Relaxed structures: TaMoN

In TaMoN, every Mo atom was replaced by Ru or W. Each began in the structure of TaMoN, and the atoms and the lattice relaxed within its symmetry.

TaWN (P4/nmm), relaxed in LDA (GPAW):
{"group": "P4/nmm", "origin": 2, "cell": {"a": 3.051, "c": 7.726}, "sites": [["N", "2c", 0.25, 0.25, 0.3757], ["Ta", "2c", 0.25, 0.25, 0.6623], ["W", "2c", 0.25, 0.25, 0.0991]]}
